Relaxed structures: CuAl3

In CuAl3, one Al atom in 27 (next to 9 Al and 3 Cu) was replaced by Ga, Ge or Cd. All runs used one cell of 36 atoms, in which the atoms and the lattice relaxed.

Ga substituting for Al (next to 9 Al and 3 Cu) in CuAl3 (P-3m1), 1 in 27, relaxed in PBEsol (VASP):
{"group": "R3m", "cell": {"a": 8.387, "c": 26.162}, "sites": [["Al", "3a", 0, 0, 0.1449], ["Al", "3a", 0, 0, 0.4781], ["Al", "9b", 0.1107, 0.5554, 0.3886], ["Al", "9b", 0.111, 0.5555, 0.0557], ["Al", "9b", 0.1111, 0.5555, 0.7222], ["Al", "9b", 0.2216, 0.1108, 0.2999], ["Al", "9b", 0.2221, 0.111, 0.6327], ["Al", "9b", 0.2222, 0.4444, 0.6329], ["Al", "18c", 0.0001, 0.3335, 0.8114], ["Cu", "9b", 0.1081, 0.5541, 0.556], ["Cu", "9b", 0.1106, 0.5553, 0.222], ["Cu", "9b", 0.1109, 0.2219, 0.2222], ["Ga", "3a", 0, 0, 0.8118]]}

Ge substituting for Al (next to 9 Al and 3 Cu) in CuAl3 (P-3m1), 1 in 27, relaxed in PBEsol (VASP):
{"group": "R3m", "cell": {"a": 8.411, "c": 26.099}, "sites": [["Al", "3a", 0, 0, 0.1888], ["Al", "3a", 0, 0, 0.5217], ["Al", "9b", 0.1106, 0.2211, 0.3665], ["Al", "9b", 0.111, 0.5555, 0.7008], ["Al", "9b", 0.1111, 0.2221, 0.7005], ["Al", "9b", 0.2216, 0.4433, 0.6119], ["Al", "9b", 0.2219, 0.4438, 0.9443], ["Al", "9b", 0.2221, 0.4442, 0.2778], ["Al", "18c", 0.0002, 0.3343, 0.8554], ["Cu", "9b", 0.2188, 0.4375, 0.4435], ["Cu", "9b", 0.2222, 0.4443, 0.7782], ["Cu", "9b", 0.2222, 0.4444, 0.111], ["Ge", "3a", 0, 0, 0.8539]]}

Cd substituting for Al (next to 9 Al and 3 Cu) in CuAl3 (P-3m1), 1 in 27, relaxed in PBEsol (VASP):
{"group": "R3m", "cell": {"a": 8.414, "c": 26.289}, "sites": [["Al", "3a", 0, 0, 0.145], ["Al", "3a", 0, 0, 0.4785], ["Al", "9b", 0.1091, 0.5545, 0.387], ["Al", "9b", 0.1105, 0.5552, 0.0562], ["Al", "9b", 0.1105, 0.221, 0.0551], ["Al", "9b", 0.2199, 0.1099, 0.3012], ["Al", "9b", 0.2205, 0.1102, 0.965], ["Al", "9b", 0.2222, 0.4444, 0.2988], ["Al", "18c", 0.001, 0.3367, 0.8113], ["Cd", "3a", 0, 0, 0.8133], ["Cu", "9b", 0.0895, 0.5448, 0.5572], ["Cu", "9b", 0.1095, 0.5547, 0.2217], ["Cu", "9b", 0.1103, 0.2207, 0.2228]]}
